Computed properties of SbNbBi2F2 (P-6m2)

SbNbBi2F2 was modelled from SbTaAs2Cl2 (P-6m2; itself made from NbSe2 by substitution) by replacing As by Bi, then replacing Cl by I, then replacing Ta by Nb, then replacing I by F.

Structure relaxed by PBE+D3(BJ) in the program VASP.

Computing times, on virtual CPUs of a shared server
Method | k-points | One run
PBE+D3(BJ) (VASP) | 14×14×3 | not given
MS2 (GPAW) | 14×14×3 | 5.4 min on 2 CPUs
One run is the wall time to compute the 6-atom cell from scratch, at fixed geometry with those k-points, plus any analysis of its bands, orbitals and charges, which differs between methods.

A machine-learned potential finds that this structure, once disturbed, distorts and gains at least 87 meV per atom. The density of states is a broadened average over interpolated bands, and can be 20% or more from the value at the Fermi level itself.

The crystal is hexagonal (P-6m2). Its primitive cell in extended XYZ format, in Å:
6
Lattice="3.2613 0 0 -1.6306 2.8243 0 0 0 13.3462" pbc="T T T"
F 0 1.883 11.676
F 0 1.883 1.67
Bi 1.631 0.941 4.299
Bi 1.631 0.941 9.048
Sb 0 0 0
Nb 0 0 6.673

Formation energy (eV/atom): PBE+D3(BJ) gives −0.724
Volume per atom (Å³): PBE+D3(BJ) gives 20.49
Density of states at E_F (states/eV per atom): PBE+D3(BJ) gives 0.43

It has no band gap in PBE+D3(BJ).